Relaxed structures: YAgSSe

The crystal structure of YAgSSe was changed from P21 to Cmm2 or R-3m. The composition was held, and the atoms and the lattice relaxed within each structure's symmetry.

YAgSSe (P21), relaxed in rMS-RPBEl (VASP):
{"group": "P2_1", "cell": {"a": 4.255, "b": 6.661, "c": 6.663, "beta": 91.13}, "sites": [["Ag", "2a", 0.0008, 0.0008, 0.2484], ["S", "2a", 0.2597, 0.7962, 0.5495], ["Se", "2a", 0.2782, 0.1977, 0.9496], ["Y", "2a", 0.2217, 0.4929, 0.2654]]}

YAgSSe (P21), relaxed in r2SCAN+D3(BJ)-ATM (our DFT code):
{"group": "P2_1", "cell": {"a": 4.16, "b": 6.637, "c": 6.638, "beta": 91.09}, "sites": [["Ag", "2a", 0.0012, 0.001, 0.2519], ["S", "2a", 0.2642, 0.795, 0.5485], ["Se", "2a", 0.2814, 0.1984, 0.9505], ["Y", "2a", 0.2233, 0.4933, 0.2646]]}

YAgSSe (Cmm2), relaxed in rMS-RPBEl (VASP):
{"group": "Cmm2", "cell": {"a": 9.185, "b": 9.68, "c": 4.241}, "sites": [["Ag", "4c", 0.25, 0.25, 0.0052], ["S", "4d", 0.1988, 0.5, 0.769], ["Se", "4e", 0, 0.2026, 0.3083], ["Y", "2a", 0, 0, 0.8171], ["Y", "2b", 0, 0.5, 0.2573]]}

YAgSSe (Cmm2), relaxed in r2SCAN+D3(BJ)-ATM (our DFT code):
{"group": "Cmm2", "cell": {"a": 9.147, "b": 9.643, "c": 4.148}, "sites": [["Ag", "4c", 0.25, 0.25, 0.995], ["S", "4d", 0.1996, 0.5, 0.7687], ["Se", "4e", 0, 0.2036, 0.3155], ["Y", "2a", 0, 0, 0.819], ["Y", "2b", 0, 0.5, 0.2621]]}

YAgSSe (R-3m), relaxed in rMS-RPBEl (VASP):
{"group": "R-3m", "cell": {"a": 4.427, "c": 33.47}, "sites": [["Ag", "6c", 0, 0, 0.1901], ["S", "6c", 0, 0, 0.3027], ["Se", "6c", 0, 0, 0.1091], ["Y", "6c", 0, 0, 0.3883]]}
